Relaxed structures: Lu2NbVO8

In Lu2NbVO8, one Lu atom in 4 (site 2 of 2) was replaced by Ti, Zr or Eu. All runs used one cell of 24 atoms, in which the atoms and the lattice relaxed.

Ti substituting for Lu (site 2 of 2) in Lu2NbVO8 (I-4), 1 in 4, spin-polarized, relaxed in PBEsol:
24
Lattice="-2.4638 -2.5223 -5.392 2.4638 2.5223 -5.392 4.8622 -4.983 0" pbc="T T T"
Lu 2.431 -2.492 -10.759
O 3.612 -4.132 -9.839
O 1.251 -0.851 -9.839
Lu 2.473 -5.016 -8.087
Lu 2.389 0.033 -8.087
O 3.956 -3.594 -7.207
O 0.906 -1.389 -7.207
O 1.521 -3.845 -6.375
O 3.341 -1.138 -6.375
O 3.419 -5.981 -6.17
O 1.443 0.998 -6.17
Nb 2.431 -2.492 -5.458
Ti 0 0 -5.255
O 3.868 -3.427 -4.599
O 0.995 -1.556 -4.599
O 1.349 -3.983 -3.691
O 3.513 -1 -3.691
O 3.651 -5.763 -3.572
O 1.212 0.78 -3.572
V 2.417 -4.946 -2.676
V 2.445 -0.037 -2.676
O 3.458 -3.886 -1.688
O 1.404 -1.097 -1.688
Nb 0 0 -0.13

Zr substituting for Lu (site 2 of 2) in Lu2NbVO8 (I-4), 1 in 4, spin-polarized, relaxed in PBEsol:
24
Lattice="-2.4705 -2.3773 -5.3677 2.4696 2.3766 -5.367 5.2743 -5.0883 0.0001" pbc="T T T"
Nb 5.257 -5.085 -10.507
O 3.88 -4.051 -9.722
O 1.365 -1.025 -9.725
Lu 2.705 -5.007 -8.011
Lu 2.539 -0.072 -8.01
O 4.465 -3.857 -7.14
O 0.78 -1.222 -7.141
O 1.866 -3.8 -6.279
O 3.379 -1.28 -6.279
O 3.605 -6.144 -6.198
O 1.639 1.064 -6.197
Zr 5.259 -5.085 -5.378
Nb 2.622 -2.54 -5.153
O 4.128 -3.547 -4.487
O 1.117 -1.53 -4.487
O 3.984 -5.987 -3.644
O 1.534 -3.917 -3.631
O 3.713 -1.159 -3.63
O 1.262 0.911 -3.645
V 2.704 -5.023 -2.805
V 2.541 -0.055 -2.804
O 3.512 -3.878 -1.774
O 1.734 -1.203 -1.776
Lu 2.621 -2.539 -0.036

Eu substituting for Lu (site 2 of 2) in Lu2NbVO8 (I-4), 1 in 4, spin-polarized, relaxed in PBEsol (doubtful):
24
Lattice="-2.5408 -2.5386 -5.4403 2.5408 2.5386 -5.4403 5.0865 -5.0823 0" pbc="T T T"
Nb 0 0 -10.848
O 3.661 -4.25 -9.962
O 1.426 -0.832 -9.962
V 0.024 -2.548 -8.162
V 5.062 -2.535 -8.162
O 4.174 -3.691 -7.214
O 0.912 -1.391 -7.214
O 3.349 -6.286 -6.433
O 1.704 -3.962 -6.356
O 3.382 -1.121 -6.356
O 1.738 1.204 -6.433
Nb 2.543 -2.541 -5.47
Eu 0 0 -5.44
O 3.876 -3.355 -4.452
O 1.211 -1.727 -4.452
O 3.673 -5.986 -3.654
O 1.413 0.903 -3.654
O 1.309 -4.257 -3.631
O 3.778 -0.826 -3.631
Lu 0.019 -2.549 -2.719
Lu 5.068 -2.533 -2.719
O 3.357 -3.869 -1.821
O 1.729 -1.214 -1.821
Lu 2.543 -2.541 0.001
